Relaxed structures: PtCu5Al

In PtCu5Al, every Pt atom was replaced by Ru or Ir. Each began in the structure of PtCu5Al, and the atoms and the lattice relaxed within its symmetry.

PtCu5Al (R3m), relaxed in r2SCAN:
{"group": "R3m", "cell": {"a": 2.665, "c": 43.265}, "sites": [["Al", "3a", 0, 0, 0.1411], ["Cu", "3a", 0, 0, 0.0013], ["Cu", "3a", 0, 0, 0.2892], ["Cu", "3a", 0, 0, 0.4271], ["Cu", "3a", 0, 0, 0.714], ["Cu", "3a", 0, 0, 0.855], ["Pt", "3a", 0, 0, 0.5723]]}

PtCu5Al (R3m), relaxed in PBEsol:
{"group": "R3m", "cell": {"a": 2.655, "c": 43.101}, "sites": [["Al", "3a", 0, 0, 0.1412], ["Cu", "3a", 0, 0, 0.0013], ["Cu", "3a", 0, 0, 0.2891], ["Cu", "3a", 0, 0, 0.427], ["Cu", "3a", 0, 0, 0.7139], ["Cu", "3a", 0, 0, 0.8552], ["Pt", "3a", 0, 0, 0.5723]]}

PtCu5Al (R3m), relaxed in HSE06:
{"group": "R3m", "cell": {"a": 2.681, "c": 44.045}, "sites": [["Al", "3a", 0, 0, 0.8583], ["Cu", "3a", 0, 0, 0.1444], ["Cu", "3a", 0, 0, 0.2859], ["Cu", "3a", 0, 0, 0.5722], ["Cu", "3a", 0, 0, 0.712], ["Cu", "3a", 0, 0, 0.9992], ["Pt", "3a", 0, 0, 0.428]]}

RuCu5Al (R3m), relaxed in PBEsol:
{"group": "R3m", "cell": {"a": 2.612, "c": 43.379}, "sites": [["Al", "3a", 0, 0, 0.8586], ["Cu", "3a", 0, 0, 0.144], ["Cu", "3a", 0, 0, 0.2861], ["Cu", "3a", 0, 0, 0.5729], ["Cu", "3a", 0, 0, 0.7119], ["Cu", "3a", 0, 0, 0.999], ["Ru", "3a", 0, 0, 0.4275]]}

RuCu5Al (R3m), relaxed in HSE06:
{"group": "R3m", "cell": {"a": 2.629, "c": 44.438}, "sites": [["Al", "3a", 0, 0, 0.8581], ["Cu", "3a", 0, 0, 0.1438], ["Cu", "3a", 0, 0, 0.2859], ["Cu", "3a", 0, 0, 0.5721], ["Cu", "3a", 0, 0, 0.7127], ["Cu", "3a", 0, 0, 0.9994], ["Ru", "3a", 0, 0, 0.428]]}

IrCu5Al (R3m), relaxed in PBEsol:
{"group": "R3m", "cell": {"a": 2.633, "c": 43.203}, "sites": [["Al", "3a", 0, 0, 0.1413], ["Cu", "3a", 0, 0, 0.0011], ["Cu", "3a", 0, 0, 0.2885], ["Cu", "3a", 0, 0, 0.4271], ["Cu", "3a", 0, 0, 0.7139], ["Cu", "3a", 0, 0, 0.8557], ["Ir", "3a", 0, 0, 0.5724]]}

IrCu5Al (R3m), relaxed in HSE06:
{"group": "R3m", "cell": {"a": 2.65, "c": 44.208}, "sites": [["Al", "3a", 0, 0, 0.142], ["Cu", "3a", 0, 0, 0.0005], ["Cu", "3a", 0, 0, 0.2874], ["Cu", "3a", 0, 0, 0.428], ["Cu", "3a", 0, 0, 0.7141], ["Cu", "3a", 0, 0, 0.8561], ["Ir", "3a", 0, 0, 0.5719]]}
